Relaxed structures: BaAu5

Films of BaAu5 with (10-10) faces were cut to different thicknesses. Each has the bulk's composition, and bare surfaces. The in-plane lattice was held at the bulk's, and all atoms relaxed.

The (10-10) surface of BaAu5 (P6/mmm), 4.0 Å film, relaxed in r2SCAN:
6
Lattice="4.6764 0 0 0 7.3614 0 0 0 15.6705" pbc="T T F"
Au 0 1.36 6.513
Au 0 6.001 6.513
Au 2.338 0 7.835
Ba 2.338 3.681 7.835
Au 0 1.36 9.157
Au 0 6.001 9.157

The (10-10) surface of BaAu5 (P6/mmm), 4.0 Å film, relaxed in PBEsol:
6
Lattice="4.6272 0 0 0 7.2331 0 0 0 15.6705" pbc="T T F"
Au 0 1.346 6.522
Au 0 5.887 6.522
Au 2.314 0 7.835
Ba 2.314 3.617 7.835
Au 0 1.346 9.148
Au 0 5.887 9.148

The (10-10) surface of BaAu5 (P6/mmm), 8.0 Å film, relaxed in r2SCAN:
12
Lattice="4.6764 0 0 0 7.3614 0 0 0 19.6763" pbc="T T F"
Au 0 1.394 6.545
Au 0 5.967 6.545
Ba 2.338 3.681 7.602
Au 2.338 0 7.885
Au 0 1.494 9.206
Au 0 5.867 9.206
Au 2.338 1.494 10.47
Au 2.338 5.867 10.47
Au 0 0 11.791
Ba 0 3.681 12.074
Au 2.338 1.394 13.131
Au 2.338 5.967 13.131

The (10-10) surface of BaAu5 (P6/mmm), 8.0 Å film, relaxed in PBEsol:
12
Lattice="4.6272 0 0 0 7.2331 0 0 0 19.6763" pbc="T T F"
Au 0 1.37 6.566
Au 0 5.863 6.566
Ba 2.314 3.617 7.659
Au 2.314 0 7.886
Au 0 1.454 9.205
Au 0 5.779 9.205
Au 2.314 1.454 10.472
Au 2.314 5.779 10.472
Au 0 0 11.79
Ba 0 3.617 12.017
Au 2.314 1.37 13.111
Au 2.314 5.863 13.111

The (10-10) surface of BaAu5 (P6/mmm), 12.0 Å film, relaxed in r2SCAN:
18
Lattice="4.6764 0 0 0 7.3614 0 0 0 23.6821" pbc="T T F"
Au 0 1.38 6.452
Au 0 5.981 6.452
Ba 2.338 3.681 7.444
Au 2.338 0 7.962
Au 0 1.49 9.13
Au 0 5.871 9.13
Au 2.338 1.445 10.496
Au 2.338 5.916 10.496
Au 0 0 11.841
Ba 0 3.681 11.841
Au 2.338 1.445 13.186
Au 2.338 5.916 13.186
Au 0 1.49 14.552
Au 0 5.871 14.552
Au 2.338 0 15.72
Ba 2.338 3.681 16.239
Au 0 1.38 17.23
Au 0 5.981 17.23

The (10-10) surface of BaAu5 (P6/mmm), 12.0 Å film, relaxed in PBEsol:
18
Lattice="4.6272 0 0 0 7.2331 0 0 0 23.6821" pbc="T T F"
Au 0 1.359 6.504
Au 0 5.874 6.504
Ba 2.314 3.617 7.544
Au 2.314 0 7.969
Au 0 1.457 9.155
Au 0 5.776 9.155
Au 2.314 1.417 10.508
Au 2.314 5.816 10.508
Au 0 0 11.841
Ba 0 3.617 11.841
Au 2.314 1.417 13.174
Au 2.314 5.816 13.174
Au 0 1.457 14.527
Au 0 5.776 14.527
Au 2.314 0 15.714
Ba 2.314 3.617 16.138
Au 0 1.359 17.178
Au 0 5.874 17.178

The (10-10) surface of BaAu5 (P6/mmm), 16.0 Å film, relaxed in r2SCAN:
24
Lattice="4.6764 0 0 0 7.3614 0 0 0 27.6878" pbc="T T F"
Au 0 1.388 6.48
Au 0 5.973 6.48
Ba 2.338 3.681 7.497
Au 2.338 0 7.897
Au 0 1.483 9.14
Au 0 5.878 9.14
Au 2.338 1.446 10.483
Au 2.338 5.915 10.483
Au 0 0 11.791
Ba 0 3.681 11.799
Au 2.338 1.436 13.183
Au 2.338 5.925 13.183
Au 0 1.436 14.505
Au 0 5.925 14.505
Au 2.338 0 15.897
Ba 2.338 3.681 15.889
Au 0 1.446 17.205
Au 0 5.915 17.205
Au 2.338 1.483 18.548
Au 2.338 5.878 18.548
Au 0 0 19.791
Ba 0 3.681 20.191
Au 2.338 1.388 21.208
Au 2.338 5.973 21.208

The (10-10) surface of BaAu5 (P6/mmm), 16.0 Å film, relaxed in PBEsol:
24
Lattice="4.6272 0 0 0 7.2331 0 0 0 27.6878" pbc="T T F"
Au 0 1.368 6.545
Au 0 5.866 6.545
Ba 2.314 3.617 7.606
Au 2.314 0 7.956
Au 0 1.449 9.183
Au 0 5.784 9.183
Au 2.314 1.418 10.52
Au 2.314 5.815 10.52
Au 0 0 11.818
Ba 0 3.617 11.821
Au 2.314 1.41 13.188
Au 2.314 5.824 13.188
Au 0 1.41 14.5
Au 0 5.824 14.5
Au 2.314 0 15.87
Ba 2.314 3.617 15.867
Au 0 1.418 17.168
Au 0 5.815 17.168
Au 2.314 1.449 18.505
Au 2.314 5.784 18.505
Au 0 0 19.732
Ba 0 3.617 20.082
Au 2.314 1.368 21.143
Au 2.314 5.866 21.143
